Relaxed structures: Li3In2

In Li3In2, a fraction x of the Li atoms was replaced by Ag. Every composition used one cell of 5 atoms with 3 of these sites, and the atoms and the lattice relaxed.

Li3In2 (R-3m), relaxed in r2SCAN:
{"group": "R-3m", "cell": {"a": 4.738, "c": 14.618}, "sites": [["In", "6c", 0, 0, 0.2062], ["Li", "3a", 0, 0, 0], ["Li", "6c", 0, 0, 0.4039]]}

Li2AgIn2 (R3m), relaxed in PBE:
{"group": "R3m", "cell": {"a": 4.8, "c": 14.8}, "sites": [["Ag", "3a", 0, 0, 0.6016], ["In", "3a", 0, 0, 0.2074], ["In", "3a", 0, 0, 0.7907], ["Li", "3a", 0, 0, 0.4057], ["Li", "3a", 0, 0, 0.9946]]}

LiAg2In2 (R-3m), unstable to distortion according to a learned potential, relaxed in PBE:
{"group": "R-3m", "cell": {"a": 4.871, "c": 14.787}, "sites": [["Ag", "6c", 0, 0, 0.4013], ["In", "6c", 0, 0, 0.2107], ["Li", "3a", 0, 0, 0]]}

Ag3In2 (R-3m), unstable to distortion according to a learned potential, relaxed in PBE:
{"group": "R-3m", "cell": {"a": 4.913, "c": 14.769}, "sites": [["Ag", "3a", 0, 0, 0], ["Ag", "6c", 0, 0, 0.4008], ["In", "6c", 0, 0, 0.2088]]}
